Relaxed structures: CaAuAl2

In CaAuAl2, one Al atom in 16 was replaced by Zn, In or Pb. All runs used one cell of 32 atoms, in which the atoms and the lattice relaxed.

CaAuAl2 (Cmcm), relaxed in r2SCAN:
{"group": "Cmcm", "cell": {"a": 4.34, "b": 10.446, "c": 7.089}, "sites": [["Al", "8f", 0, 0.3565, 0.0557], ["Au", "4c", 0, 0.2134, 0.75], ["Ca", "4c", 0, 0.0698, 0.25]]}

CaAuAl2 (Cmcm), relaxed in PBEsol:
{"group": "Cmcm", "cell": {"a": 4.337, "b": 10.333, "c": 7.016}, "sites": [["Al", "8f", 0, 0.3601, 0.0545], ["Au", "4c", 0, 0.2119, 0.75], ["Ca", "4c", 0, 0.0724, 0.25]]}

CaAuAl2 (Cmcm), relaxed in r2SCAN+rVV10:
{"group": "Cmcm", "cell": {"a": 4.336, "b": 10.392, "c": 7.057}, "sites": [["Al", "8f", 0, 0.3576, 0.0554], ["Au", "4c", 0, 0.2129, 0.75], ["Ca", "4c", 0, 0.0707, 0.25]]}

CaAuAl2 (Cmcm), relaxed in HSE06:
{"group": "Cmcm", "cell": {"a": 4.368, "b": 10.431, "c": 7.072}, "sites": [["Al", "8f", 0, 0.3585, 0.0556], ["Au", "4c", 0, 0.2124, 0.75], ["Ca", "4c", 0, 0.0718, 0.25]]}

CaAuAl2 (Cmcm), relaxed in HSE12:
{"group": "Cmcm", "cell": {"a": 4.372, "b": 10.412, "c": 7.062}, "sites": [["Al", "8f", 0, 0.3587, 0.0558], ["Au", "4c", 0, 0.2121, 0.75], ["Ca", "4c", 0, 0.0723, 0.25]]}

Zn substituting for Al in CaAuAl2 (Cmcm), 1 in 16, relaxed in r2SCAN:
32
Lattice="-4.3446 -0.0017 -7.0964 4.3446 -0.0017 -7.0964 -4.3446 -10.4129 -0.0024" pbc="T T T"
Ca -4.332 -9.707 -12.422
Au -2.172 -7.437 -12.416
Ca -2.172 -4.492 -12.422
Au -0.03 -2.243 -12.406
Al -4.35 -6.71 -11.044
Al -2.172 -1.498 -11.028
Al -2.172 -8.938 -10.247
Al 0.012 -3.714 -10.247
Au -4.343 -8.197 -8.875
Ca -2.172 -5.943 -8.874
Au -2.172 -3.011 -8.87
Ca -0.027 -0.741 -8.844
Al -6.517 -8.915 -7.497
Al -2.172 -8.926 -7.488
Al -4.348 -3.702 -7.496
Al 0.004 -3.702 -7.496
Al -4.347 -6.71 -6.705
Al 0.003 -6.71 -6.705
Al 2.172 -1.491 -6.7
Zn -2.172 -1.389 -6.69
Ca -2.172 -4.44 -5.368
Ca -4.358 -9.705 -5.326
Au -2.172 -7.423 -5.327
Au 0.03 -2.242 -5.309
Al -2.172 -1.495 -3.972
Al -4.34 -6.708 -3.948
Al -2.172 -8.92 -3.161
Al -0.012 -3.712 -3.151
Au -4.346 -8.195 -1.778
Ca -2.172 -5.929 -1.782
Au -2.172 -2.976 -1.78
Ca 0.027 -0.74 -1.748

Zn substituting for Al in CaAuAl2 (Cmcm), 1 in 16, relaxed in PBEsol:
32
Lattice="-4.3424 -0.0018 -7.0178 4.3424 -0.0018 -7.0178 -4.3424 -10.3046 -0.0026" pbc="T T T"
Ca -4.331 -9.577 -12.285
Au -2.171 -7.345 -12.28
Ca -2.171 -4.418 -12.283
Au -0.028 -2.203 -12.269
Al -4.347 -6.6 -10.914
Al -2.171 -1.448 -10.899
Al -2.171 -8.881 -10.142
Al 0.01 -3.715 -10.142
Au -4.342 -8.127 -8.776
Ca -2.171 -5.908 -8.775
Au -2.171 -2.993 -8.77
Ca -0.027 -0.762 -8.746
Al -6.514 -8.864 -7.407
Al -2.171 -8.869 -7.398
Al -4.346 -3.703 -7.404
Al 0.004 -3.703 -7.404
Al -4.345 -6.599 -6.639
Al 0.003 -6.599 -6.639
Zn -2.171 -1.35 -6.622
Al 2.171 -1.44 -6.635
Ca -4.354 -9.575 -5.267
Au -2.171 -7.329 -5.269
Ca -2.171 -4.367 -5.305
Au 0.028 -2.201 -5.251
Al -4.338 -6.599 -3.896
Al -2.171 -1.44 -3.926
Al -2.171 -8.864 -3.135
Al -0.01 -3.713 -3.124
Au -4.343 -8.125 -1.758
Ca -2.171 -5.894 -1.762
Au -2.171 -2.96 -1.762
Ca 0.027 -0.76 -1.728

Zn substituting for Al in CaAuAl2 (Cmcm), 1 in 16, relaxed in HSE06:
32
Lattice="-4.3658 -0.0004 -7.1022 4.3658 -0.0004 -7.1022 -4.3658 -10.4094 -0.0006" pbc="T T T"
Ca -4.352 -9.684 -12.432
Au -2.183 -7.424 -12.424
Ca -2.183 -4.473 -12.43
Au -0.033 -2.235 -12.41
Al -4.372 -6.688 -11.052
Al -2.183 -1.472 -11.037
Al -2.183 -8.946 -10.254
Al 0.016 -3.73 -10.254
Au -4.364 -8.196 -8.881
Ca -2.183 -5.955 -8.879
Au -2.183 -3.018 -8.891
Ca -0.021 -0.751 -8.859
Al -6.549 -8.917 -7.504
Al -2.183 -8.935 -7.492
Al -4.367 -3.716 -7.5
Al 0.001 -3.716 -7.5
Al -4.369 -6.687 -6.71
Al 0.003 -6.687 -6.71
Al 2.183 -1.472 -6.704
Zn -2.183 -1.398 -6.7
Ca -2.183 -4.428 -5.368
Ca -4.379 -9.683 -5.33
Au -2.183 -7.414 -5.331
Au 0.033 -2.234 -5.308
Al -2.183 -1.486 -3.966
Al -4.359 -6.688 -3.949
Al -2.183 -8.93 -3.164
Al -0.016 -3.73 -3.151
Au -4.367 -8.196 -1.779
Ca -2.183 -5.94 -1.781
Au -2.183 -2.983 -1.774
Ca 0.021 -0.751 -1.757

In substituting for Al in CaAuAl2 (Cmcm), 1 in 16, relaxed in r2SCAN:
32
Lattice="-4.3535 0.0061 -7.1196 4.3535 0.0061 -7.1196 -4.3535 -10.4747 0.0091" pbc="T T T"
Ca -4.372 -9.733 -12.437
Au -2.177 -7.463 -12.435
Ca -2.177 -4.506 -12.437
Au -0.051 -2.259 -12.409
Al -4.36 -6.732 -11.07
Al -2.177 -1.48 -11.064
Al -2.177 -8.96 -10.273
Al 0.016 -3.759 -10.271
Au -2.177 -3.056 -8.958
Au -4.353 -8.23 -8.895
Ca -2.177 -5.981 -8.887
Ca 0.034 -0.724 -8.943
Al -2.177 -8.963 -7.51
Al -6.53 -8.883 -7.511
Al -4.362 -3.726 -7.511
Al 0.008 -3.726 -7.511
In -2.177 -1.314 -6.775
Al -4.357 -6.747 -6.712
Al 0.004 -6.747 -6.712
Al 2.177 -1.511 -6.717
Ca -2.177 -4.49 -5.363
Ca -4.335 -9.739 -5.318
Au -2.177 -7.465 -5.334
Au 0.051 -2.265 -5.29
Al -4.348 -6.738 -3.95
Al -2.177 -1.535 -3.944
Al -2.177 -8.96 -3.151
Al -0.016 -3.765 -3.151
Au -4.354 -8.236 -1.775
Ca -2.177 -5.966 -1.781
Au -2.177 -3.013 -1.766
Ca -0.034 -0.73 -1.824

In substituting for Al in CaAuAl2 (Cmcm), 1 in 16, relaxed in PBEsol:
32
Lattice="-4.3512 0.0072 -7.0467 4.3512 0.0072 -7.0467 -4.3512 -10.3596 0.0108" pbc="T T T"
Ca -4.364 -9.597 -12.314
Au -2.176 -7.362 -12.302
Ca -2.176 -4.425 -12.306
Au -0.05 -2.216 -12.28
Al -4.358 -6.621 -10.949
Al -2.176 -1.421 -10.944
Al -2.176 -8.904 -10.175
Al 0.017 -3.753 -10.17
Au -2.176 -3.036 -8.869
Au -4.349 -8.153 -8.803
Ca -2.176 -5.943 -8.797
Ca 0.027 -0.742 -8.849
Al -2.176 -8.905 -7.425
Al -6.527 -8.805 -7.429
Al -4.357 -3.723 -7.423
Al 0.006 -3.723 -7.423
Al -4.355 -6.628 -6.651
Al 0.004 -6.628 -6.651
Al 2.176 -1.452 -6.657
In -2.176 -1.288 -6.709
Ca -4.338 -9.604 -5.267
Au -2.176 -7.37 -5.28
Ca -2.176 -4.414 -5.301
Au 0.05 -2.223 -5.233
Al -4.344 -6.628 -3.902
Al -2.176 -1.473 -3.895
Al -2.176 -8.9 -3.128
Al -0.017 -3.76 -3.124
Au -4.353 -8.16 -1.756
Ca -2.176 -5.924 -1.764
Ca -0.027 -0.75 -1.803
Au -2.176 -2.991 -1.746

In substituting for Al in CaAuAl2 (Cmcm), 1 in 16, relaxed in HSE06:
32
Lattice="-4.3843 0.0067 -7.1032 4.3843 0.0067 -7.1032 -4.3843 -10.457 0.01" pbc="T T T"
Ca -4.401 -9.693 -12.412
Au -2.192 -7.437 -12.405
Ca -2.192 -4.474 -12.406
Au -0.052 -2.241 -12.378
Al -4.391 -6.698 -11.044
Al -2.192 -1.45 -11.04
Al -2.192 -8.97 -10.25
Al 0.017 -3.773 -10.246
Au -4.383 -8.225 -8.874
Ca -2.192 -5.992 -8.867
Au -2.192 -3.061 -8.943
Ca 0.032 -0.742 -8.923
Al -2.192 -8.971 -7.492
Al -6.576 -8.885 -7.494
Al -4.391 -3.741 -7.491
Al 0.007 -3.741 -7.491
In -2.192 -1.319 -6.755
Al -4.388 -6.709 -6.697
Al 0.004 -6.709 -6.697
Al 2.192 -1.484 -6.703
Ca -4.368 -9.699 -5.309
Au -2.192 -7.442 -5.322
Ca -2.192 -4.463 -5.344
Au 0.052 -2.247 -5.275
Al -4.378 -6.705 -3.941
Al -2.192 -1.505 -3.93
Al -2.192 -8.968 -3.145
Al -0.017 -3.78 -3.142
Au -4.385 -8.232 -1.77
Ca -2.192 -5.976 -1.777
Au -2.192 -3.018 -1.76
Ca -0.032 -0.749 -1.82

Pb substituting for Al in CaAuAl2 (Cmcm), 1 in 16, relaxed in r2SCAN:
32
Lattice="-4.3685 0.0013 -7.1051 4.3685 0.0013 -7.1051 -4.3685 -10.5065 0.002" pbc="T T T"
Ca -4.4 -9.756 -12.405
Au -2.184 -7.484 -12.387
Ca -2.184 -4.521 -12.404
Au -0.07 -2.29 -12.379
Al -4.376 -6.753 -11.054
Al -2.184 -1.474 -11.044
Al 0.027 -3.786 -10.252
Al -2.184 -9.003 -10.25
Au -2.184 -3.112 -8.961
Au -4.366 -8.272 -8.881
Ca -2.184 -6.022 -8.881
Ca 0.052 -0.748 -8.935
Al -2.184 -8.999 -7.498
Al -6.553 -8.793 -7.498
Al -4.394 -3.798 -7.498
Al 0.025 -3.798 -7.498
Pb -2.184 -1.225 -6.79
Al -4.377 -6.758 -6.707
Al 0.009 -6.758 -6.707
Al 2.184 -1.516 -6.703
Ca -2.184 -4.508 -5.374
Ca -4.337 -9.757 -5.3
Au -2.184 -7.488 -5.324
Au 0.07 -2.292 -5.274
Al -4.361 -6.755 -3.949
Al -2.184 -1.566 -3.921
Al -2.184 -9 -3.14
Al -0.027 -3.788 -3.147
Au -4.371 -8.274 -1.776
Ca -2.184 -5.983 -1.815
Ca -0.052 -0.749 -1.83
Au -2.184 -3.037 -1.747

Pb substituting for Al in CaAuAl2 (Cmcm), 1 in 16, relaxed in PBEsol:
32
Lattice="-4.3639 0.0049 -7.0394 4.3639 0.0049 -7.0394 -4.3639 -10.3906 0.0073" pbc="T T T"
Ca -4.39 -9.619 -12.29
Au -2.182 -7.379 -12.262
Ca -2.182 -4.438 -12.284
Au -0.069 -2.24 -12.26
Al -4.373 -6.642 -10.94
Al -2.182 -1.415 -10.935
Al -2.182 -8.944 -10.16
Al 0.03 -3.776 -10.162
Au -2.182 -3.087 -8.887
Ca 0.046 -0.759 -8.855
Au -4.36 -8.191 -8.796
Ca -2.182 -5.979 -8.796
Al -2.182 -8.937 -7.417
Al -6.546 -8.715 -7.419
Al -4.385 -3.775 -7.416
Al 0.021 -3.775 -7.416
Al 2.182 -1.454 -6.65
Pb -2.182 -1.209 -6.735
Al -4.372 -6.646 -6.648
Al 0.009 -6.646 -6.648
Ca -4.338 -9.623 -5.25
Au -2.182 -7.392 -5.273
Ca -2.182 -4.434 -5.313
Au 0.069 -2.245 -5.221
Al -4.354 -6.647 -3.901
Al -2.182 -1.503 -3.874
Al -2.182 -8.934 -3.116
Al -0.03 -3.781 -3.122
Au -4.367 -8.196 -1.756
Ca -2.182 -5.936 -1.792
Ca -0.046 -0.764 -1.815
Au -2.182 -3.012 -1.73

Pb substituting for Al in CaAuAl2 (Cmcm), 1 in 16, relaxed in r2SCAN+rVV10:
32
Lattice="-4.3655 0.0022 -7.071 4.3655 0.0022 -7.071 -4.3655 -10.445 0.0034" pbc="T T T"
Ca -4.394 -9.687 -12.346
Au -2.183 -7.432 -12.324
Ca -2.183 -4.481 -12.343
Au -0.07 -2.267 -12.32
Al -4.374 -6.7 -10.999
Al -2.183 -1.449 -10.991
Al -2.183 -8.969 -10.202
Al 0.028 -3.775 -10.204
Au -2.183 -3.097 -8.92
Ca 0.046 -0.754 -8.89
Au -4.363 -8.23 -8.838
Ca -2.183 -5.997 -8.839
Al -2.183 -8.963 -7.459
Al -6.548 -8.751 -7.459
Al -4.39 -3.787 -7.459
Al 0.025 -3.787 -7.459
Pb -2.183 -1.217 -6.756
Al -4.375 -6.704 -6.676
Al 0.009 -6.704 -6.676
Al 2.183 -1.487 -6.674
Ca -4.337 -9.69 -5.275
Au -2.183 -7.438 -5.299
Ca -2.183 -4.47 -5.346
Au 0.07 -2.269 -5.249
Al -4.358 -6.702 -3.928
Al -2.183 -1.536 -3.897
Al -2.183 -8.961 -3.127
Al -0.028 -3.777 -3.133
Au -4.368 -8.232 -1.767
Ca -2.183 -5.957 -1.806
Ca -0.046 -0.756 -1.819
Au -2.183 -3.022 -1.737

Pb substituting for Al in CaAuAl2 (Cmcm), 1 in 16, relaxed in HSE06:
32
Lattice="-4.3993 0.002 -7.0814 4.3993 0.002 -7.0814 -4.3993 -10.4913 0.003" pbc="T T T"
Ca -4.429 -9.717 -12.366
Ca -2.2 -4.491 -12.363
Au -2.2 -7.46 -12.343
Au -0.07 -2.267 -12.338
Al -4.406 -6.72 -11.016
Al -2.2 -1.447 -11.01
Al -2.2 -9.018 -10.216
Al 0.028 -3.802 -10.22
Ca -2.2 -6.035 -8.85
Au -2.2 -3.114 -8.937
Ca 0.046 -0.768 -8.904
Au -4.397 -8.273 -8.849
Al -2.2 -9.011 -7.472
Al -6.599 -8.803 -7.47
Al -4.424 -3.809 -7.472
Al 0.024 -3.809 -7.472
Pb -2.2 -1.236 -6.761
Al -4.409 -6.725 -6.685
Al 0.009 -6.725 -6.685
Al 2.2 -1.485 -6.684
Ca -4.37 -9.719 -5.285
Au -2.2 -7.465 -5.305
Ca -2.2 -4.481 -5.35
Au 0.07 -2.269 -5.257
Al -4.393 -6.722 -3.935
Al -2.2 -1.529 -3.9
Al -2.2 -9.01 -3.129
Al -0.028 -3.804 -3.138
Au -4.402 -8.275 -1.768
Ca -2.2 -5.995 -1.808
Ca -0.046 -0.77 -1.823
Au -2.2 -3.043 -1.742

Pb substituting for Al in CaAuAl2 (Cmcm), 1 in 16, relaxed in HSE12:
32
Lattice="-4.3998 0.0011 -7.0707 4.3998 0.0011 -7.0707 -4.3998 -10.4806 0.0017" pbc="T T T"
Ca -4.429 -9.704 -12.349
Au -2.2 -7.452 -12.327
Ca -2.2 -4.484 -12.346
Au -0.069 -2.263 -12.322
Al -4.406 -6.713 -11.001
Al -2.2 -1.446 -10.996
Al -2.2 -9.011 -10.201
Al 0.027 -3.799 -10.204
Au -2.2 -3.112 -8.921
Ca 0.044 -0.773 -8.889
Au -4.397 -8.268 -8.837
Ca -2.2 -6.032 -8.838
Al -2.2 -9.005 -7.463
Al -6.6 -8.799 -7.461
Al -4.424 -3.809 -7.463
Al 0.025 -3.809 -7.463
Al -4.409 -6.717 -6.675
Al 0.01 -6.717 -6.675
Al 2.2 -1.481 -6.674
Pb -2.2 -1.238 -6.746
Ca -4.371 -9.705 -5.278
Au -2.2 -7.456 -5.299
Ca -2.2 -4.474 -5.342
Au 0.069 -2.264 -5.252
Al -4.394 -6.714 -3.931
Al -2.2 -1.525 -3.894
Al -2.2 -9.002 -3.124
Al -0.027 -3.8 -3.134
Au -4.402 -8.269 -1.766
Ca -2.2 -5.994 -1.807
Ca -0.044 -0.774 -1.818
Au -2.2 -3.042 -1.74
